Computed properties of InAl3AsPSb2 (Cm)

InAl3AsPSb2 was modelled from InGa3As2Sb2 (Cm; itself made from GaSb by substitution) by replacing 50% of the As by P in an ordered pattern, then replacing Ga by Al.

Our DFT code relaxed the cell in PBEsol, with our DFT code's soft PAW datasets, plane waves to 420 eV, Gaussian smearing of 0.02 eV. That geometry also served for the hybrid HSE06 (VASP). A copy was also relaxed with the machine-learned potential SevenNet-l3i5.

Computing times, on virtual CPUs of a shared Intel Xeon (Granite Rapids) server
Method | k-points | One run
PBEsol (our DFT code) | 6×6×3 | 82 s on 1 CPU
HSE06 (VASP) | 3×3×2 | not given
SevenNet-l3i5 | n/a | under 1 s on 1 CPU
One run is the wall time to compute the 8-atom cell from scratch, at fixed geometry with those k-points, plus any analysis of its bands, orbitals and charges, which differs between methods.

The HSE06 k-mesh misses a band edge, which was reached by a step of 0.11 eV along the PBEsol bands. The formation energy's elemental references include orthorhombic P.

The crystal is monoclinic (Cm). Its primitive cell in POSCAR format:
InAl3AsPSb2
1.0
6.9915 -2.1067 0.0129
6.9915 2.1067 0.0129
-1.2579 0 7.1695
Al P As In Sb
3 1 1 1 2
Direct
0.0082 0.0082 0.0225
0.4955 0.4955 0.4809
0.2561 0.2561 0.7352
0.5537 0.5537 0.189
0.3163 0.3163 0.442
0.7395 0.7395 0.2609
0.0635 0.0635 0.6849
0.8172 0.8172 0.9345

In has 2 As at 2.62, 1 P at 2.56 and 1 Sb at 2.78 Å.

At 0 K, PBEsol finds no imaginary vibration at the zone centre.

Property | Method and value
Band gap (eV) | PBEsol gives 0.73, HSE06 gives 1.48
Formation energy (eV/atom) | PBEsol gives −0.223, SevenNet-l3i5 gives −0.284
Volume per atom (Å³) | PBEsol gives 26.41, SevenNet-l3i5 gives 27.53
Bulk modulus (GPa) | PBEsol gives 61, SevenNet-l3i5 gives 57
Harmonic-mean electron mass (m_e) | PBEsol gives 0.278
Harmonic-mean hole mass (m_e) | PBEsol gives 0.17

In PBEsol the gap is indirect; the valence edge is mainly Sb p and As p.